Relaxed structures: Cu3V2O8

In Cu3V2O8, one V atom in 4 was replaced by Cr or Co. All runs used one cell of 26 atoms, in which the atoms and the lattice relaxed.

Cr substituting for V in Cu3V2O8 (P-1), 1 in 4, spin-polarized, relaxed in PBEsol:
26
Lattice="-3.1374 4.9563 -0.0048 -1.8041 -2.5332 6.0508 5.2562 2.4255 6.0652" pbc="T T T"
O -2.28 3.516 1.012
O 0.017 2.459 2.082
O -2.781 2.23 3.72
O 2.435 2.332 3.719
O 0.137 -0.028 4.009
Cu -1.613 0.707 4.062
Cu 0.168 5.448 4.19
Cr 2.693 3.636 4.745
V -2.427 3.576 4.771
O -0.705 3.829 5.039
O -1.431 1.448 5.846
O 0.543 6.305 5.86
Cu 0.169 2.427 6.053
Cu 2.094 7.352 6.08
O 1.765 3.446 6.19
O -3.386 3.414 6.255
O 1.028 1.018 7.056
V 2.738 1.222 7.368
V -2.383 1.254 7.354
Cu 2.033 4.269 7.946
Cu 0.084 -0.661 7.958
O 0.161 4.819 8.12
O -2.094 2.606 8.42
O 3.083 2.605 8.37
O 0.346 2.431 10.062
O 2.52 1.285 11.16

Cr substituting for V in Cu3V2O8 (P-1), 1 in 4, spin-polarized, relaxed in r2SCAN (doubtful):
26
Lattice="-3.1333 5.0276 -0.067 -1.7689 -2.6248 6.0655 5.256 2.3885 6.0583" pbc="T T T"
O -2.225 3.587 0.966
O 0.016 2.479 2.077
O -2.761 2.222 3.705
O 2.3 2.248 3.764
O 0.17 -0.076 3.963
Cu -1.561 0.723 4.012
Cu 0.271 5.607 4.052
V -2.412 3.614 4.711
Cr 2.664 3.63 4.711
O -0.73 3.809 5.011
O -1.391 1.337 5.829
O 0.546 6.308 5.815
Cu 0.189 2.389 6.039
Cu 2.097 7.391 5.994
O 1.772 3.453 6.17
O -0.23 -1.568 6.256
O 1.074 0.994 7.099
V -2.32 1.182 7.327
V 2.766 1.155 7.376
Cu 0.06 -0.84 8.022
Cu 2.007 4.179 7.951
O 0.189 4.84 8.11
O -1.977 2.589 8.32
O 3.135 2.583 8.322
O 0.358 2.358 10.049
O 2.539 1.114 11.053

Co substituting for V in Cu3V2O8 (P-1), 1 in 4, spin-polarized, relaxed in PBEsol:
26
Lattice="-3.1479 4.9004 0.0374 -1.8025 -2.4483 6.0096 5.2513 2.4348 6.0627" pbc="T T T"
Cu -0.005 0.024 0.013
O -2.307 3.507 1.051
O 0.008 2.464 2.139
O -2.721 2.249 3.703
O 2.423 2.235 3.714
O 0.161 0.034 3.977
Cu -1.747 0.546 4.171
Cu 0.29 5.523 4.168
V -2.407 3.588 4.766
Co 2.681 3.578 4.756
O -0.703 3.854 5.084
O 3.71 1.445 5.839
O -1.446 1.467 5.861
Cu 0.167 2.457 6.051
O 1.746 3.442 6.248
O -3.391 3.442 6.263
O 1.011 1.041 7.002
V 2.715 1.268 7.324
V -2.402 1.329 7.356
Cu 2.024 4.251 7.946
Cu 0.023 -0.595 7.967
O 0.145 4.82 8.11
O 3.029 2.605 8.398
O -2.047 2.701 8.384
O 0.217 2.429 9.977
O 2.586 1.383 11.104

Co substituting for V in Cu3V2O8 (P-1), 1 in 4, spin-polarized, relaxed in r2SCAN (doubtful):
26
Lattice="-3.1163 5.0079 -0.0306 -1.7262 -2.5477 5.9764 5.2863 2.4604 6.0765" pbc="T T T"
O -2.26 3.681 0.985
O -0.033 2.518 2.128
O -2.716 2.241 3.701
O 2.281 2.154 3.798
O 0.213 -0.027 3.9
Cu 0.484 5.814 3.974
Cu -1.655 0.593 4.079
V -2.348 3.65 4.675
Co 2.718 3.657 4.736
O -0.691 3.844 5.012
O -1.349 1.381 5.798
O 0.709 6.444 5.781
Cu -1.716 -2.506 5.973
Cu 0.229 2.425 5.994
O -0.204 -1.486 6.22
O 1.785 3.4 6.315
O 1.121 0.989 7.006
V -2.288 1.305 7.287
V 2.786 1.3 7.289
Cu 0.044 -0.743 7.991
Cu 1.982 4.184 8.026
O 0.238 4.99 8.079
O -1.845 2.719 8.219
O 3.146 2.636 8.366
O 0.426 2.481 9.854
O 2.762 1.314 11.072
